Relaxed structures: Cd2SnSiO6

Biaxial strain was applied to Cd2SnSiO6 in the (10-10) plane. Positive strain is tensile. The atoms and the rest of the lattice relaxed, so that the only stress is the imposed one.

Cd2SnSiO6 (R3), -1.2% biaxial strain in the (10-10) plane, relaxed in PBEsol (VASP):
10
Lattice="0.0017 4.8618 -3.0286 -2.5835 4.8816 1.5472 2.5819 4.8816 1.5444" pbc="T T T"
O -1.086 8.379 -1.719
O 1.15 6.273 -1.572
O -1.933 6.277 -0.191
O 2.026 8.385 -0.073
Sn 0.002 2.271 -0.003
Cd 0.016 5.343 0.041
Cd -0.013 9.2 0.029
Si 0 12.307 0.06
O 0.772 6.285 1.866
O -0.935 8.405 1.878

Cd2SnSiO6 (R3), -2.4% biaxial strain in the (10-10) plane, relaxed in PBEsol (VASP):
10
Lattice="0.003 4.7928 -3.0455 -2.5528 4.8273 1.5796 2.5499 4.8273 1.5746" pbc="T T T"
O -1.065 8.278 -1.719
O 1.129 6.19 -1.567
O -1.91 6.191 -0.172
O 2.006 8.291 -0.059
Sn 0.004 2.236 -0.009
Cd -0.027 9.073 0.049
Cd 0.031 5.284 0.074
Si 0.001 12.162 0.105
O 0.756 6.207 1.917
O -0.924 8.326 1.925

Cd2SnSiO6 (R3), -3.6% biaxial strain in the (10-10) plane, relaxed in PBEsol (VASP):
10
Lattice="0.0039 4.7262 -3.0679 -2.5219 4.7717 1.6079 2.5181 4.7717 1.6015" pbc="T T T"
O -1.044 8.178 -1.725
O 1.105 6.11 -1.568
O -1.889 6.105 -0.16
Sn 0.007 2.201 -0.016
O 1.988 8.198 -0.05
Cd 0.047 5.228 0.1
Cd -0.042 8.945 0.063
Si 0.001 12.016 0.138
O 0.74 6.126 1.962
O -0.911 8.242 1.964

Cd2SnSiO6 (R3), -3.6% biaxial strain in the (10-10) plane, other dimensions held, relaxed in PBEsol (VASP):
10
Lattice="0 4.7567 -3.0185 -2.52 4.7567 1.5092 2.52 4.7567 1.5092" pbc="T T T"
O -1.06 8.211 -1.749
O 1.109 6.13 -1.574
O -1.883 6.113 -0.232
O 1.997 8.214 -0.098
Sn 0.004 2.196 -0.022
Cd 0.023 5.193 0.017
Cd -0.023 8.953 -0.009
Si 0 12.018 0.009
O 0.743 6.106 1.822
O -0.91 8.218 1.835
